Relaxed structures: CsSrTlCl6

In CsSrTlCl6, every Cs atom was replaced by Li, Na, K or Rb. Each began in the structure of CsSrTlCl6, and the atoms and the lattice relaxed within its symmetry.

CsSrTlCl6 (P312), relaxed in r2SCAN+D4:
{"group": "P312", "cell": {"a": 7.223, "c": 7.435}, "sites": [["Cl", "6l", 0.029, 0.3863, 0.2935], ["Cs", "1a", 0, 0, 0], ["Sr", "1f", "2/3", "1/3", 0.5], ["Tl", "1d", "1/3", "2/3", 0.5]]}

LiSrTlCl6 (P312), unstable to distortion according to a learned potential, relaxed in PBEsol:
{"group": "P312", "cell": {"a": 6.812, "c": 5.896}, "sites": [["Cl", "6l", 0.0273, 0.3439, 0.246], ["Li", "1a", 0, 0, 0], ["Sr", "1f", "2/3", "1/3", 0.5], ["Tl", "1d", "1/3", "2/3", 0.5]]}

LiSrTlCl6 (P312), unstable to distortion according to a learned potential, relaxed in r2SCAN+D4:
{"group": "P312", "cell": {"a": 6.837, "c": 5.911}, "sites": [["Cl", "6l", 0.0282, 0.3438, 0.2457], ["Li", "1a", 0, 0, 0], ["Sr", "1f", "2/3", "1/3", 0.5], ["Tl", "1d", "1/3", "2/3", 0.5]]}

NaSrTlCl6 (P312), relaxed in PBEsol:
{"group": "P312", "cell": {"a": 6.989, "c": 6.134}, "sites": [["Cl", "6l", 0.0281, 0.3608, 0.256], ["Na", "1a", 0, 0, 0], ["Sr", "1f", "2/3", "1/3", 0.5], ["Tl", "1d", "1/3", "2/3", 0.5]]}

KSrTlCl6 (P312), relaxed in PBEsol:
{"group": "P312", "cell": {"a": 7.129, "c": 6.646}, "sites": [["Cl", "6l", 0.0281, 0.377, 0.2725], ["K", "1a", 0, 0, 0], ["Sr", "1f", "2/3", "1/3", 0.5], ["Tl", "1d", "1/3", "2/3", 0.5]]}

KSrTlCl6 (P312), relaxed in r2SCAN+D4:
{"group": "P312", "cell": {"a": 7.171, "c": 6.504}, "sites": [["Cl", "6l", 0.0292, 0.3771, 0.2672], ["K", "1a", 0, 0, 0], ["Sr", "1f", "2/3", "1/3", 0.5], ["Tl", "1d", "1/3", "2/3", 0.5]]}

RbSrTlCl6 (P312), relaxed in PBEsol:
{"group": "P312", "cell": {"a": 7.161, "c": 6.992}, "sites": [["Cl", "6l", 0.028, 0.3817, 0.2826], ["Rb", "1a", 0, 0, 0], ["Sr", "1f", "2/3", "1/3", 0.5], ["Tl", "1d", "1/3", "2/3", 0.5]]}

RbSrTlCl6 (P312), relaxed in r2SCAN+D4:
{"group": "P312", "cell": {"a": 7.216, "c": 6.835}, "sites": [["Cl", "6l", 0.0291, 0.3837, 0.2769], ["Rb", "1a", 0, 0, 0], ["Sr", "1f", "2/3", "1/3", 0.5], ["Tl", "1d", "1/3", "2/3", 0.5]]}

RbSrTlCl6 (P312), held on the lattice of CsSrTlCl6, relaxed in r2SCAN:
{"group": "P312", "cell": {"a": 7.237, "c": 7.569}, "sites": [["Cl", "6l", 0.0303, 0.3786, 0.2987], ["Rb", "1a", 0, 0, 0], ["Sr", "1f", "2/3", "1/3", 0.5], ["Tl", "1d", "1/3", "2/3", 0.5]]}

RbSrTlCl6 (P312), held on the lattice of CsSrTlCl6, relaxed in PBEsol:
{"group": "P312", "cell": {"a": 7.184, "c": 7.443}, "sites": [["Cl", "6l", 0.0287, 0.3794, 0.2959], ["Rb", "1a", 0, 0, 0], ["Sr", "1f", "2/3", "1/3", 0.5], ["Tl", "1d", "1/3", "2/3", 0.5]]}

RbSrTlCl6 (P312), held on the lattice of CsSrTlCl6, relaxed in r2SCAN+D4:
{"group": "P312", "cell": {"a": 7.224, "c": 7.43}, "sites": [["Cl", "6l", 0.03, 0.3787, 0.2949], ["Rb", "1a", 0, 0, 0], ["Sr", "1f", "2/3", "1/3", 0.5], ["Tl", "1d", "1/3", "2/3", 0.5]]}
